Relaxed structures: TiVSiGe

The amount of In in TiVSiGe was varied, by putting it in place of one Si atom in cells of 32 and 16 atoms. In each cell the atoms and the lattice relaxed.

TiVSiGe (Pmm2), relaxed in r2SCAN (our DFT code):
{"group": "Pmm2", "cell": {"a": 2.914, "b": 8.136, "c": 4.895}, "sites": [["Ge", "2g", 0, 0.2586, 0.632], ["Si", "2h", 0.5, 0.2606, 0.1309], ["Ti", "1a", 0, 0, 0.9747], ["Ti", "1c", 0.5, 0, 0.4651], ["V", "1b", 0, 0.5, 0.9761], ["V", "1d", 0.5, 0.5, 0.4644]]}

TiVSiGe (Pmm2), relaxed in LDA (CP2K):
{"group": "Pmm2", "cell": {"a": 2.844, "b": 8.04, "c": 4.884}, "sites": [["Ge", "2g", 0, 0.2584, 0.6339], ["Si", "2h", 0.5, 0.2604, 0.1332], ["Ti", "1a", 0, 0, 0.9724], ["Ti", "1c", 0.5, 0, 0.4633], ["V", "1b", 0, 0.5, 0.9726], ["V", "1d", 0.5, 0.5, 0.4636]]}

In substituting for Si in TiVSiGe (Pmm2), 12.5% In, relaxed in r2SCAN (our DFT code):
32
Lattice="-5.8473 0.0011 -4.9259 5.8473 0.0011 -4.9259 0 -8.225 0.0018" pbc="T T T"
Ti -1.451 -8.207 -7.568
V -1.441 -4.123 -7.628
Ti 1.462 -0.076 -7.506
V 1.462 -4.045 -7.446
Ge -2.921 -2.126 -6.803
Ge -2.864 -6.086 -6.739
Ge 0.037 -6.091 -6.688
Ge 2.887 -6.091 -6.688
Ge -0.056 -2.126 -6.714
Ge 2.979 -2.126 -6.714
V -2.884 -4.03 -5.09
Ti -2.871 -0.087 -5.082
V 0.008 -4.105 -5.024
V 2.916 -4.105 -5.024
Ti 0.013 -0.001 -5.042
Ti 2.911 -0.001 -5.042
In -4.385 -6.115 -4.289
Si -1.464 -6.08 -4.337
Si 4.388 -6.08 -4.337
Si -1.43 -2.135 -4.262
Si 1.462 -2.147 -4.269
Si 4.353 -2.135 -4.262
Si 1.462 -6.071 -4.225
Si -4.385 -2.154 -4.244
V -1.482 -4.124 -2.702
Ti -1.473 -8.208 -2.642
Ti 1.462 -8.207 -2.629
V 1.462 -4.127 -2.597
Ge -0.002 -2.127 -1.877
Ge -0.06 -6.087 -1.813
V -0.04 -4.031 -0.164
Ti -0.053 -0.088 -0.156

In substituting for Si in TiVSiGe (Pmm2), 12.5% In, relaxed in PBE (our DFT code):
32
Lattice="-5.8316 0.0005 -4.9925 5.8316 0.0005 -4.9925 0 -8.2798 0.0007" pbc="T T T"
Ti -1.448 -8.267 -7.68
V -1.431 -4.148 -7.706
V 1.458 -4.068 -7.605
Ti 1.458 -0.078 -7.617
Ge -2.916 -2.14 -6.882
Ge -2.858 -6.131 -6.824
Ge 0.038 -6.135 -6.783
Ge 2.878 -6.135 -6.783
Ge -0.044 -2.137 -6.797
Ge 2.96 -2.137 -6.797
V -2.864 -4.06 -5.159
Ti -2.858 -0.087 -5.156
V 0.016 -4.132 -5.102
V 2.9 -4.132 -5.102
Ti 0.011 -0.001 -5.113
Ti 2.905 -0.001 -5.113
Si -1.444 -6.119 -4.377
Si 4.36 -6.119 -4.377
In -4.374 -6.165 -4.35
Si 1.458 -6.12 -4.283
Si -4.374 -2.159 -4.316
Si -1.425 -2.151 -4.307
Si 1.458 -2.154 -4.324
Si 4.341 -2.151 -4.307
Ti -1.467 -8.267 -2.687
Ti 1.458 -8.263 -2.678
V 1.458 -4.156 -2.655
V -1.485 -4.148 -2.714
Ge 0.001 -2.141 -1.889
Ge -0.058 -6.132 -1.831
V -0.052 -4.061 -0.166
Ti -0.058 -0.087 -0.163

In substituting for Si in TiVSiGe (Pmm2), 12.5% In, relaxed in LDA (CP2K):
32
Lattice="-5.701 0.0002 -4.9136 5.701 0.0002 -4.9136 0 -8.1256 0.0002" pbc="T T T"
Ti -1.418 -8.112 -7.558
V -1.397 -4.072 -7.574
V 1.425 -3.994 -7.496
Ti 1.425 -0.074 -7.493
Ge -2.851 -2.102 -6.768
Ge -2.797 -6.017 -6.707
Ge 0.042 -6.02 -6.683
Ge 2.809 -6.02 -6.683
Ge -0.042 -2.097 -6.688
Ge 2.893 -2.097 -6.688
V -2.798 -3.99 -5.082
Ti -2.791 -0.081 -5.083
V 0.021 -4.056 -5.035
V 2.829 -4.056 -5.035
Ti 0.012 -0.001 -5.038
Ti 2.839 -0.001 -5.038
In -4.276 -6.056 -4.28
Si -1.404 -6.003 -4.303
Si 4.255 -6.003 -4.303
Si -4.276 -2.115 -4.252
Si 1.425 -2.116 -4.255
Si 1.425 -6.004 -4.212
Si -1.393 -2.113 -4.233
Si 4.243 -2.113 -4.233
V -1.453 -4.073 -2.66
Ti -1.432 -8.112 -2.644
Ti 1.425 -8.111 -2.638
V 1.425 -4.077 -2.608
Ge 0 -2.102 -1.854
Ge -0.053 -6.017 -1.793
V -0.052 -3.99 -0.168
Ti -0.059 -0.081 -0.169

In substituting for Si in TiVSiGe (Pmm2), 25% In, relaxed in r2SCAN (our DFT code):
16
Lattice="-2.9019 0.0003 -5.0175 2.9019 0.0003 -5.0175 0 -8.3036 0.0005" pbc="T T T"
Ge -0.056 -2.144 -6.894
Ge 0.06 -6.146 -6.809
V 0.043 -4.063 -5.173
Ti 0.043 -0.091 -5.175
In -1.451 -6.179 -4.35
Si 1.451 -6.126 -4.427
Si -1.451 -2.159 -4.348
Si 1.451 -2.161 -4.27
Ti 1.451 -8.249 -2.698
V 1.451 -4.207 -2.705
V -1.451 -4.071 -2.651
Ti -1.451 -0.082 -2.651
Ge 0.056 -2.145 -1.876
Ge -0.06 -6.146 -1.792
V -0.043 -4.063 -0.156
Ti -0.043 -0.091 -0.157

In substituting for Si in TiVSiGe (Pmm2), 25% In, relaxed in PBE (our DFT code):
16
Lattice="-2.9196 0 -5.05 2.9196 0 -5.05 0 -8.3518 0" pbc="T T T"
Ge 0.054 -6.182 -6.86
Ge -0.051 -2.157 -6.933
V 0.047 -4.088 -5.205
Ti 0.047 -0.091 -5.206
In -1.46 -6.216 -4.381
Si 1.46 -6.163 -4.445
Si -1.46 -2.171 -4.377
Si 1.46 -2.172 -4.305
Ti 1.46 -8.305 -2.72
V 1.46 -4.223 -2.725
V -1.46 -4.094 -2.67
Ti -1.46 -0.082 -2.669
Ge 0.051 -2.157 -1.883
Ge -0.054 -6.182 -1.81
V -0.047 -4.088 -0.155
Ti -0.047 -0.091 -0.156

In substituting for Si in TiVSiGe (Pmm2), 25% In, relaxed in LDA (CP2K):
16
Lattice="-2.8634 -0.0001 -4.9494 2.8634 -0.0001 -4.9494 0 -8.1931 -0.0001" pbc="T T T"
Ge -0.048 -2.118 -6.794
Ge 0.052 -6.063 -6.727
V 0.042 -4.015 -5.106
Ti 0.047 -0.084 -5.107
Si 1.432 -6.044 -4.351
In -1.432 -6.102 -4.296
Si -1.432 -2.129 -4.291
Si 1.432 -2.133 -4.221
Ti 1.432 -8.15 -2.661
V 1.432 -4.141 -2.661
V -1.432 -4.02 -2.614
Ti -1.432 -0.076 -2.611
Ge -0.052 -6.063 -1.777
Ge 0.048 -2.118 -1.844
V -0.042 -4.015 -0.157
Ti -0.047 -0.084 -0.158
